GeBi2Sb2I2 (R-3m)

GeBi2Sb2I2 was built from GeBi2As2I2 (R-3m; itself made from MnBi2Te4 by substitution) by replacing As by Sb.

Method
rev-vdW-DF2: plane-wave DFT (VASP), gave the structure
HSE06: hybrid DFT (VASP), at the rev-vdW-DF2 geometry
r2SCAN+rVV10: meta-GGA DFT (VASP), relaxed for itself

Computing times, on virtual CPUs of a shared server
Method | k-points | One run
rev-vdW-DF2 (VASP) | 7×7×7 | 4.3 min on 2 CPUs
r2SCAN+rVV10 (VASP) | 7×7×7 | 3.9 min on 4 CPUs
HSE06 (VASP) | 4×4×4 | 3.9 min on 8 CPUs
One run is the wall time to compute the 7-atom cell from scratch, at fixed geometry with those k-points, plus any analysis of its bands, orbitals and charges, which differs between methods.

A machine-learned potential finds that this structure, once disturbed, distorts and gains at least 8 meV per atom. Spin-orbit coupling is left out of the properties listed below, though the crystal holds Bi and I. The formation energy's elemental references include the I2 molecule.

Structure
{"space_group": "R-3m (No. 166, hexagonal axes)", "abc_angstrom": [4.374, 4.374, 42.506], "angles": [90, 90, 120], "sites": [["Ge", "3a", 0, 0, 0], ["Sb", "6c", 0, 0, 0.2953], ["I", "6c", 0, 0, 0.1292], ["Bi", "6c", 0, 0, 0.4131]]}

Ge has 6 Sb at 3.00 Å; Bi has 3 I at 3.28 and 3 Sb at 3.09 Å.

Properties
Property | Method and value
Band gap (eV) | rev-vdW-DF2 gives 0.30, HSE06 gives 0.43, r2SCAN+rVV10 gives 0.18
Formation energy (eV/atom) | rev-vdW-DF2 gives −0.231, r2SCAN+rVV10 gives −0.212
Volume per atom (Å³) | rev-vdW-DF2 gives 33.54, r2SCAN+rVV10 gives 33.35
Harmonic-mean electron mass (m_e) | rev-vdW-DF2 gives 0.095
Harmonic-mean hole mass (m_e) | rev-vdW-DF2 gives 0.06

In rev-vdW-DF2 the gap is direct; the conduction edge is mainly Bi p and Ge p.